Relaxed structures: CrO2

Films of CrO2 with (001) faces were cut to different thicknesses. Each has the bulk's composition, and bare surfaces. The in-plane lattice was held at the bulk's, and all atoms relaxed.

CrO2 (P42/mnm), spin-polarized, relaxed in WC (SIESTA):
{"group": "P4_2/mnm", "cell": {"a": 4.392, "c": 2.9}, "sites": [["Cr", "2b", 0, 0, 0.5], ["O", "4f", 0.1966, 0.1966, 0]]}

The (001) surface of CrO2 (P42/mnm), 5.8 Å film, spin-polarized, relaxed in WC (SIESTA):
12
Lattice="4.3918 0 0 0 4.3918 0 0 0 17.3345" pbc="T T F"
O 3.227 1.165 6.324
O 1.165 3.227 6.324
Cr 0 0 6.837
Cr 2.196 2.196 7.663
O 0.871 0.871 8.045
O 3.521 3.521 8.045
O 3.067 1.325 9.289
O 1.325 3.067 9.289
Cr 0 0 9.671
Cr 2.196 2.196 10.498
O 1.031 1.031 11.011
O 3.361 3.361 11.011

The (001) surface of CrO2 (P42/mnm), 7.2 Å film, spin-polarized, relaxed in WC (SIESTA):
15
Lattice="4.3918 0 0 0 4.3918 0 0 0 18.7793" pbc="T T F"
O 3.228 1.164 6.26
O 1.164 3.228 6.26
Cr 0 0 6.691
Cr 2.196 2.196 7.845
O 0.868 0.868 7.944
O 3.524 3.524 7.944
Cr 0 0 9.39
O 3.054 1.338 9.39
O 1.338 3.054 9.39
O 0.868 0.868 10.835
O 3.524 3.524 10.835
Cr 2.196 2.196 10.934
Cr 0 0 12.088
O 3.228 1.164 12.519
O 1.164 3.228 12.519
